Triclinic Na2HgGeTeSSe2 from first principles

This crystal was modelled from Ag2HgGeS2Se2 (C2) by replacing 50% of the S by Te in an ordered pattern, then replacing Ag by Na.

The geometry is from PBEsol (our DFT code, 420 eV cutoff). Values from the hybrid HSE06 (our DFT code) and the machine-learned potential PET-OMAD-S follow a separate relaxation.

Computing times, on virtual CPUs of a shared AMD EPYC server
Method | k-points | One run
PBEsol (our DFT code) | 8×8×8 | 2.7 min on 2 CPUs
r2SCAN (our DFT code) | 8×8×8 | 2.1 min on 2 CPUs
HISS (our DFT code) | 8×8×8 | 2.1 min on 16 CPUs
HSE06 (our DFT code) | 8×8×8 | 1.9 min on 16 CPUs
HSE06 (VASP) | 4×4×4 | not given
PET-OMAD-S | n/a | under 1 s on 1 CPU
One run is the wall time to compute the 8-atom cell from scratch, at fixed geometry with those k-points, plus any analysis of its bands, orbitals and charges, which differs between methods.

The cell's proportions changed by 35% as it relaxed. Spin-orbit coupling is left out of the properties listed below, though the crystal holds Hg and Te. The formation energy's elemental references include the S8 molecule.

The crystal is triclinic (P1). Its primitive cell in POSCAR format:
Na2HgGeTeSSe2
1.0
7.9085 -3.623 0.3163
7.313 2.2771 0.0548
-2.8869 0.0412 4.7162
Te S Ge Se Na Hg
1 1 1 2 2 1
Direct
0.2834 0.9806 0.4908
0.1505 0.6406 0.6274
0.9789 0.0143 0.5451
0.8095 0.4211 0.9076
0.7016 0.0588 0.1384
0.2824 0.2193 0.1536
0.836 0.6262 0.6011
0.4889 0.508 0.0359

Band gap (eV): PBEsol gives 0.27, HSE06 gives 1.14
Formation energy (eV/atom): PBEsol gives −0.530, HSE06 gives −0.635, PET-OMAD-S gives −0.531
Volume per atom (Å³): PBEsol gives 26.58, HSE06 gives 27.73, PET-OMAD-S gives 26.69
Bulk modulus (GPa): PET-OMAD-S gives 26
Harmonic-mean electron mass (m_e): HSE06 gives 0.165
Harmonic-mean hole mass (m_e): HSE06 gives 0.82

The hybrid HISS in our DFT code disagrees on the band gap, giving 1.56 eV.

At 0 K, r2SCAN in our DFT code finds no imaginary vibration at the zone centre.